Relaxed structures: Sn2GeSi3N8

One point defect at a time was put into Sn2GeSi3N8: Sn vacancy; Si-on-Sn antisite; F interstitial. The perfect cell has 28 atoms. Its lattice was held, and the atoms relaxed.

A neutral Si-on-Sn antisite in Sn2GeSi3N8 (Imm2), 28-atom cell, relaxed in PBE (VASP):
28
Lattice="0 -5.8943 0 -5.9478 0 0 0 0 -8.3253" pbc="T T T"
N -4.383 -2.947 -7.4
N -1.668 0 -7.376
Si -3.019 -4.414 -7.331
Si -3.019 -1.481 -7.331
N -4.285 0 -7.322
N -1.603 -2.947 -7.228
Si -0.026 -2.947 -6.202
N -2.986 -4.408 -5.395
N -2.986 -1.487 -5.395
Sn -4.467 0 -5.196
Sn -1.483 0 -5.196
N -5.935 -4.353 -5.068
N -5.935 -1.541 -5.068
Ge -2.952 -2.947 -4.198
Si -5.902 -4.387 -3.067
N -1.285 -2.947 -3.138
Si -5.902 -1.507 -3.067
N -4.574 -2.947 -2.984
N -4.586 0 -3.05
N -1.384 0 -2.992
Si -3.028 0 -1.986
N -5.816 -4.316 -1.178
N -5.816 -1.578 -1.178
Si -4.468 -2.947 -1.036
Sn -1.497 -2.947 -1.028
N -3.103 -4.373 -0.944
N -3.103 -1.521 -0.944
Ge -5.902 0 -0.091

A neutral F interstitial in Sn2GeSi3N8 (Imm2), 28-atom cell, spin-polarized, relaxed in PBE (VASP):
29
Lattice="0 -5.8943 0 -5.9478 0 0 0 0 -8.3253" pbc="T T T"
Si -2.974 -4.414 -7.303
Si -2.974 -1.454 -7.293
N -4.242 -0.051 -7.348
N -1.706 -0.051 -7.348
F 0 -4.34 -7.237
N -4.263 -2.822 -7.226
N -1.685 -2.822 -7.226
Si 0 -2.984 -6.211
N -2.974 -4.405 -5.409
N -2.974 -1.453 -5.356
Sn -4.471 -5.886 -5.212
Sn -1.476 -5.886 -5.212
N 0 -1.536 -5.081
N 0 -4.355 -4.948
Ge -2.974 -2.929 -4.23
N -4.62 -2.935 -3.166
N -1.328 -2.935 -3.166
Si 0 -4.408 -3.125
Si 0 -1.495 -3.146
N -4.553 -0.001 -3.065
N -1.395 -0.001 -3.065
Si -2.974 -0.008 -2.044
N 0 -4.43 -1.305
N 0 -1.48 -1.263
Sn -4.452 -2.943 -1.039
Sn -1.496 -2.943 -1.039
N -2.974 -1.41 -0.968
N -2.974 -4.477 -0.933
Ge 0 -0.009 -0.091
